Relaxed structures: Ti3Ni4

In Ti3Ni4, one Ni atom in 16 (12-fold site) was replaced by Cu or Au. All runs used one cell of 28 atoms, in which the atoms and the lattice relaxed.

Cu substituting for Ni (12-fold site) in Ti3Ni4 (R-3), 1 in 16, relaxed in PBE:
28
Lattice="5.6445 -3.2575 3.3878 -5.642 -3.2651 3.3763 -0.0078 -6.4945 -3.3548" pbc="T T T"
Ni -0.01 -6.493 -3.351
Ni 0.039 -6.492 -0.832
Ti -0.761 -4.355 0.186
Ti -1.47 -8.18 0.303
Ti 2.232 -6.936 0.284
Ni 0.898 -9.121 0.661
Ni -2.709 -5.952 0.675
Ni 1.741 -4.452 0.669
Ni 4.74 -7.164 1.049
Ni -2.933 -10.289 1.064
Ni -1.79 -2.11 1.066
Ti -4.151 -8.035 1.432
Ti 0.76 -2.144 1.435
Ti 3.42 -9.35 1.459
Ni -0.01 -6.46 1.713
Ti -0.751 -10.867 1.993
Ti 4.163 -4.977 1.956
Ti -3.445 -3.667 1.961
Ni -4.764 -5.855 2.331
Ni 2.956 -2.754 2.336
Ni 1.817 -10.915 2.373
Ni 2.701 -7.031 2.738
Cu -0.878 -3.959 2.729
Ni -1.82 -8.596 2.76
Ti 0.746 -8.629 3.132
Ti -2.29 -6.135 3.138
Ti 1.541 -4.817 3.17
Ni -0.05 -6.49 4.242
